Relaxed structures: ScCu3In2O6

In ScCu3In2O6, one Cu atom in 9 (site 2 of 2) was replaced by Co, Zn or Pb. All runs used one cell of 36 atoms, in which the atoms and the lattice relaxed.

Co substituting for Cu (site 2 of 2) in ScCu3In2O6 (P-3m1), 1 in 9, spin-polarized, relaxed in PBEsol (VASP):
{"group": "P-31m", "cell": {"a": 5.674, "c": 17.219}, "sites": [["Co", "1b", 0, 0, 0.5], ["Cu", "2d", "1/3", "2/3", 0.5], ["Cu", "6k", 0, 0.3294, 0.1622], ["In", "6k", 0, 0.3353, 0.669], ["O", "2e", 0, 0, 0.3957], ["O", "4h", "1/3", "2/3", 0.3933], ["O", "6k", 0, 0.33, 0.2685], ["O", "6k", 0, 0.3333, 0.0571], ["Sc", "1a", 0, 0, 0], ["Sc", "2c", "1/3", "2/3", 0]]}

Zn substituting for Cu (site 2 of 2) in ScCu3In2O6 (P-3m1), 1 in 9, relaxed in PBEsol (VASP):
36
Lattice="0.0008 5.684 -0.0015 -4.9221 -2.8427 -0.0015 0.0079 -0.0045 17.2869" pbc="T T T"
Sc -3.282 -0.003 0.007
Sc -1.641 2.84 0.007
Sc 0 5.682 0.008
O -3.284 1.893 0.989
O 0.001 1.894 0.989
O -1.641 4.732 0.987
Cu -4.895 -0.94 2.798
Cu -3.315 1.911 2.799
Cu -1.636 4.705 2.798
O -4.9 -0.942 4.632
O -3.309 1.908 4.635
O -1.636 4.71 4.632
In -1.644 0.947 5.63
In -3.28 -1.897 5.735
In 0.001 3.785 5.735
O -3.25 0.006 6.826
O -1.633 2.808 6.826
O -0.033 0.016 6.855
Cu -3.168 0.01 8.651
Zn -0.52 0.298 8.654
Cu -1.595 2.735 8.651
O -0.019 0.009 10.448
O -3.258 -0.021 10.475
O -1.613 2.828 10.475
In -4.91 -0.953 11.623
In -3.27 1.885 11.557
In -1.632 4.725 11.623
O -1.64 0.944 12.672
O -4.898 0.952 12.665
O -3.276 3.761 12.665
Cu -1.645 0.947 14.505
Cu -4.895 0.957 14.5
Cu -3.279 3.757 14.5
O -4.913 0.941 16.312
O -1.634 0.941 16.316
O -3.274 3.781 16.312

Pb substituting for Cu (site 2 of 2) in ScCu3In2O6 (P-3m1), 1 in 9, relaxed in PBEsol (VASP):
36
Lattice="0 5.6701 -0.0154 -4.9295 -2.835 0.0077 0 -0.048 17.5263" pbc="T T T"
Sc -3.32 0 -0.001
Sc -0.033 0 -0.001
Sc -1.678 2.835 -0.009
O -1.678 -0.939 0.983
O -3.319 1.893 0.978
O -0.036 1.892 0.971
Cu -1.695 -0.924 2.793
Cu -3.27 1.871 2.79
Cu -0.073 1.918 2.781
O -1.691 -0.92 4.626
O -3.288 1.884 4.625
O -0.067 1.921 4.609
In -3.321 -1.856 5.637
In -0.041 3.787 5.678
In -1.693 0.969 5.761
O -0.038 0.016 6.7
O -3.353 -0.002 6.879
O -1.635 2.863 6.891
Cu -3.514 -0.024 8.762
Pb -4.004 2.811 8.754
Cu -1.328 2.811 8.754
O -3.353 -0.046 10.645
O -1.635 2.759 10.618
O -0.038 5.606 10.808
In -1.693 4.653 11.747
In -0.041 1.835 11.83
In -3.321 1.808 11.886
O -1.691 0.872 12.898
O -3.288 3.738 12.883
O -0.067 3.701 12.899
Cu -3.27 -1.919 14.734
Cu -1.695 0.876 14.73
Cu -0.073 3.704 14.728
O -3.319 -1.941 16.546
O -1.678 0.891 16.541
O -0.036 3.73 16.537
